Relaxed structures: Hf3NbN4

In Hf3NbN4, every Nb atom was replaced by Ti, Ru or Ta. Each began in the structure of Hf3NbN4, and the atoms and the lattice relaxed within its symmetry.

Hf3TaN4 (R-3m), relaxed in PBE (Quantum ESPRESSO):
{"group": "R-3m", "cell": {"a": 3.194, "c": 31.125}, "sites": [["Hf", "3a", 0, 0, 0], ["Hf", "6c", 0, 0, 0.2485], ["N", "6c", 0, 0, 0.1262], ["N", "6c", 0, 0, 0.376], ["Ta", "3b", 0, 0, 0.5]]}

Hf3RuN4 (R-3m), held on the lattice of Hf3NbN4, relaxed in PBE (Quantum ESPRESSO):
{"group": "R-3m", "cell": {"a": 3.196, "c": 31.181}, "sites": [["Hf", "3a", 0, 0, 0], ["Hf", "6c", 0, 0, 0.2441], ["N", "6c", 0, 0, 0.1298], ["N", "6c", 0, 0, 0.3796], ["Ru", "3b", 0, 0, 0.5]]}
